Relaxed structures: CaCo2As2

One point defect at a time was put into CaCo2As2: As-on-Co antisite; As vacancy. The perfect cell has 25 atoms. Its lattice was held, and the atoms relaxed.

A neutral As-on-Co antisite in CaCo2As2 (I4/mmm), 25-atom cell, spin-polarized, relaxed in PBEsol (VASP):
25
Lattice="1.9761 -5.9284 -5.048 5.9284 1.9761 -5.048 5.9284 1.9761 5.048" pbc="T T T"
Co 6.017 -3.977 -7.598
Co 7.831 -1.986 -7.393
Ca 5.97 -2.023 -5.014
Ca 9.909 -1.979 -4.979
As 3.44 -3.96 -3.974
As 11.879 0 -3.676
As 7.937 0.069 -3.722
As 3.969 -0.073 -3.642
As 5.497 -3.964 -2.666
Co 7.991 -1.899 -2.572
Co 5.976 0.025 -2.571
Co 9.901 0.024 -2.563
Co 7.945 2.104 -2.581
Co 4.005 -2.128 -2.511
As 9.958 -1.954 -1.427
As 2.033 -1.96 -1.286
As 6.037 -1.829 -1.277
As 5.981 1.942 -1.313
As 9.943 1.837 -1.239
Ca 11.769 3.878 -0.103
Ca 3.976 0.021 -0.016
Ca 7.88 0.109 -0.025
As 5.991 1.971 1.411
Co 6.004 -0.049 2.579
Co 7.936 1.96 2.567

A neutral As vacancy in CaCo2As2 (I4/mmm), 25-atom cell, spin-polarized, relaxed in PBEsol (VASP):
{"group": "I4", "cell": {"a": 8.837, "c": 10.096}, "sites": [["As", "2a", 0, 0, 0.7771], ["As", "8c", 0.1009, 0.7014, 0.262], ["As", "8c", 0.1032, 0.6994, 0.5345], ["Ca", "2a", 0, 0, 0.3979], ["Ca", "8c", 0.0989, 0.7041, 0.9006], ["Co", "4b", 0, 0.5, 0.149], ["Co", "8c", 0.0974, 0.1981, 0.6493], ["Co", "8c", 0.0993, 0.2009, 0.152]]}
